Relaxed structures: Pt2Cu

One point defect at a time was put into Pt2Cu: Cu vacancy (next to 4 Cu and 8 Pt); Cu vacancy (next to 2 Cu and 10 Pt); Pt vacancy (site 2 of 4). The perfect cell has 36 atoms. Its lattice was held, and the atoms relaxed.

Pt2Cu (P-1), relaxed in r2SCAN:
{"group": "P-1", "cell": {"a": 5.411, "b": 5.411, "c": 6.688, "alpha": 89.68, "beta": 89.68, "gamma": 60.58}, "sites": [["Cu", "1c", 0, 0.5, 0], ["Cu", "1d", 0.5, 0, 0], ["Cu", "2i", 0.3346, 0.3346, 0.3339], ["Pt", "1a", 0, 0, 0], ["Pt", "1e", 0.5, 0.5, 0], ["Pt", "2i", 0.1643, 0.6618, 0.6713], ["Pt", "2i", 0.1657, 0.1661, 0.6697], ["Pt", "2i", 0.3382, 0.8359, 0.3287]]}

Pt2Cu (P-1), relaxed in PBEsol:
{"group": "P-1", "cell": {"a": 5.386, "b": 5.386, "c": 6.64, "alpha": 89.76, "beta": 89.76, "gamma": 60.5}, "sites": [["Cu", "1c", 0, 0.5, 0], ["Cu", "1d", 0.5, 0, 0], ["Cu", "2i", 0.334, 0.3339, 0.3326], ["Pt", "1a", 0, 0, 0], ["Pt", "1e", 0.5, 0.5, 0], ["Pt", "2i", 0.1646, 0.6624, 0.6703], ["Pt", "2i", 0.1667, 0.1663, 0.6702], ["Pt", "2i", 0.3376, 0.8351, 0.3297]]}

A neutral Cu vacancy (next to 4 Cu and 8 Pt) in Pt2Cu (P-1), 36-atom cell, relaxed in r2SCAN:
{"group": "P-1", "cell": {"a": 8.579, "b": 8.626, "c": 8.632, "alpha": 66.21, "beta": 66.42, "gamma": 65.79}, "sites": [["Cu", "1g", 0, 0.5, 0.5], ["Cu", "2i", 0.1103, 0.7801, 0.445], ["Cu", "2i", 0.1664, 0.6668, 0.1671], ["Cu", "2i", 0.2232, 0.5539, 0.8886], ["Cu", "2i", 0.3334, 0.8344, 0.8315], ["Cu", "2i", 0.4431, 0.1132, 0.7774], ["Pt", "1a", 0, 0, 0], ["Pt", "1e", 0.5, 0.5, 0], ["Pt", "2i", 0.0577, 0.3883, 0.2244], ["Pt", "2i", 0.0625, 0.8878, 0.722], ["Pt", "2i", 0.1062, 0.2802, 0.9424], ["Pt", "2i", 0.1684, 0.1662, 0.6655], ["Pt", "2i", 0.2306, 0.0527, 0.3928], ["Pt", "2i", 0.2727, 0.445, 0.6101], ["Pt", "2i", 0.2761, 0.9448, 0.1107], ["Pt", "2i", 0.3354, 0.3302, 0.3351], ["Pt", "2i", 0.3916, 0.724, 0.5557], ["Pt", "2i", 0.3954, 0.2196, 0.0588], ["Pt", "2i", 0.4397, 0.6132, 0.2753]]}

A neutral Cu vacancy (next to 4 Cu and 8 Pt) in Pt2Cu (P-1), 36-atom cell, relaxed in PBEsol:
{"group": "P-1", "cell": {"a": 8.532, "b": 8.568, "c": 8.576, "alpha": 66.32, "beta": 66.47, "gamma": 65.94}, "sites": [["Cu", "1g", 0, 0.5, 0.5], ["Cu", "2i", 0.1105, 0.7788, 0.4445], ["Cu", "2i", 0.1664, 0.6667, 0.1672], ["Cu", "2i", 0.223, 0.5552, 0.8889], ["Cu", "2i", 0.3333, 0.8343, 0.8317], ["Cu", "2i", 0.4434, 0.1119, 0.7768], ["Pt", "1a", 0, 0, 0], ["Pt", "1e", 0.5, 0.5, 0], ["Pt", "2i", 0.0572, 0.3893, 0.2244], ["Pt", "2i", 0.0613, 0.8881, 0.7216], ["Pt", "2i", 0.1073, 0.2799, 0.9427], ["Pt", "2i", 0.1686, 0.166, 0.6655], ["Pt", "2i", 0.2294, 0.0531, 0.3922], ["Pt", "2i", 0.2736, 0.4448, 0.6103], ["Pt", "2i", 0.2767, 0.9438, 0.1104], ["Pt", "2i", 0.3356, 0.3299, 0.335], ["Pt", "2i", 0.3911, 0.7252, 0.5558], ["Pt", "2i", 0.3943, 0.2202, 0.0581], ["Pt", "2i", 0.4406, 0.6128, 0.2759]]}

A neutral Cu vacancy (next to 2 Cu and 10 Pt) in Pt2Cu (P-1), 36-atom cell, relaxed in r2SCAN:
35
Lattice="-4.6278 2.729 -6.6882 4.7159 2.729 -6.6868 0.044 -5.4581 -6.6875" pbc="T T T"
Pt 0.935 -1.363 -15.575
Pt -1.451 0 -15.581
Pt 0.936 1.357 -15.574
Pt 0.089 -2.729 -13.37
Cu -2.243 -1.363 -13.374
Cu 2.433 -1.362 -13.381
Pt 0.108 -0.003 -13.384
Pt 0.093 2.727 -13.379
Pt -0.744 -1.382 -11.161
Pt 3.937 -1.358 -11.177
Pt 1.622 -0.005 -11.165
Pt -0.743 1.365 -11.182
Pt -0.735 4.088 -11.179
Pt -3.036 -2.731 -11.146
Cu 1.614 -2.729 -11.13
Cu -3.056 -0.006 -11.142
Cu 1.619 2.733 -11.131
Pt 0.845 -4.071 -8.886
Pt 0.843 -1.384 -8.884
Pt -1.496 -0.018 -8.906
Cu 3.183 -0.002 -8.925
Pt -3.801 1.358 -8.89
Pt 0.871 1.372 -8.886
Cu -1.49 2.732 -8.924
Pt 3.181 2.751 -8.892
Pt 0.049 -5.45 -6.691
Pt 0.044 -2.728 -6.7
Cu -2.284 -1.37 -6.699
Cu 2.382 -1.363 -6.694
Pt 0.034 -0.005 -6.697
Cu -2.29 1.363 -6.685
Cu 2.381 1.366 -6.689
Pt -0.789 -1.366 -4.492
Pt 1.575 0.005 -4.482
Pt -0.789 1.381 -4.472

A neutral Cu vacancy (next to 2 Cu and 10 Pt) in Pt2Cu (P-1), 36-atom cell, relaxed in PBEsol:
35
Lattice="-4.6141 2.7136 -6.6439 4.6918 2.7136 -6.6355 0.0388 -5.4273 -6.6397" pbc="T T T"
Pt 0.914 -1.354 -15.468
Pt -1.463 0 -15.468
Pt 0.915 1.349 -15.468
Pt 0.079 -2.713 -13.275
Cu -2.245 -1.356 -13.28
Cu 2.412 -1.354 -13.284
Pt 0.094 -0.003 -13.288
Pt 0.082 2.712 -13.283
Pt -3.026 -2.715 -11.073
Cu 1.607 -2.713 -11.059
Pt -0.744 -1.373 -11.076
Pt 3.92 -1.35 -11.088
Cu -3.045 -0.005 -11.074
Pt 1.613 -0.006 -11.087
Pt -0.743 1.358 -11.095
Cu 1.611 2.718 -11.06
Pt -0.734 4.065 -11.092
Cu -1.496 2.716 -8.852
Pt 0.83 -4.049 -8.828
Pt 0.827 -1.376 -8.826
Pt -1.503 -0.019 -8.838
Cu 3.157 -0.002 -8.849
Pt -3.798 1.35 -8.835
Pt 0.855 1.364 -8.828
Pt 3.155 2.736 -8.823
Pt 0.035 -2.712 -6.653
Cu -2.281 -1.363 -6.652
Pt 0.043 -5.42 -6.643
Cu 2.366 -1.355 -6.643
Pt 0.029 -0.005 -6.648
Cu -2.286 1.356 -6.639
Cu 2.366 1.359 -6.639
Pt -0.783 -1.358 -4.454
Pt 1.572 0.005 -4.451
Pt -0.783 1.373 -4.434

A neutral Pt vacancy (site 2 of 4) in Pt2Cu (P-1), 36-atom cell, relaxed in r2SCAN:
{"group": "P-1", "cell": {"a": 8.579, "b": 8.626, "c": 8.632, "alpha": 66.21, "beta": 66.42, "gamma": 65.79}, "sites": [["Cu", "1f", 0.5, 0, 0.5], ["Cu", "1g", 0, 0.5, 0.5], ["Cu", "2i", 0.1117, 0.7782, 0.4442], ["Cu", "2i", 0.1701, 0.6658, 0.1635], ["Cu", "2i", 0.2242, 0.5552, 0.8899], ["Cu", "2i", 0.3338, 0.8287, 0.8355], ["Cu", "2i", 0.4447, 0.1125, 0.7796], ["Pt", "1a", 0, 0, 0], ["Pt", "2i", 0.0586, 0.8879, 0.7225], ["Pt", "2i", 0.0595, 0.3914, 0.2225], ["Pt", "2i", 0.109, 0.2796, 0.9426], ["Pt", "2i", 0.1673, 0.1664, 0.6667], ["Pt", "2i", 0.229, 0.0548, 0.3888], ["Pt", "2i", 0.2745, 0.4459, 0.6083], ["Pt", "2i", 0.2787, 0.9391, 0.1091], ["Pt", "2i", 0.3374, 0.338, 0.3251], ["Pt", "2i", 0.39, 0.7227, 0.5604], ["Pt", "2i", 0.3954, 0.2285, 0.0558], ["Pt", "2i", 0.4428, 0.6087, 0.2703]]}

A neutral Pt vacancy (site 2 of 4) in Pt2Cu (P-1), 36-atom cell, relaxed in PBEsol:
{"group": "P-1", "cell": {"a": 8.532, "b": 8.568, "c": 8.576, "alpha": 66.32, "beta": 66.47, "gamma": 65.94}, "sites": [["Cu", "1f", 0.5, 0, 0.5], ["Cu", "1g", 0, 0.5, 0.5], ["Cu", "2i", 0.1117, 0.7774, 0.4436], ["Cu", "2i", 0.1703, 0.666, 0.1637], ["Cu", "2i", 0.2247, 0.556, 0.8904], ["Cu", "2i", 0.3341, 0.8291, 0.8352], ["Cu", "2i", 0.4446, 0.1114, 0.7791], ["Pt", "1a", 0, 0, 0], ["Pt", "2i", 0.0583, 0.8878, 0.7223], ["Pt", "2i", 0.0589, 0.3919, 0.2228], ["Pt", "2i", 0.1092, 0.2796, 0.9431], ["Pt", "2i", 0.1672, 0.1666, 0.6666], ["Pt", "2i", 0.228, 0.055, 0.3888], ["Pt", "2i", 0.275, 0.4458, 0.6089], ["Pt", "2i", 0.2791, 0.9394, 0.109], ["Pt", "2i", 0.3373, 0.338, 0.3254], ["Pt", "2i", 0.3898, 0.7232, 0.5596], ["Pt", "2i", 0.3947, 0.2283, 0.0555], ["Pt", "2i", 0.4434, 0.609, 0.2707]]}
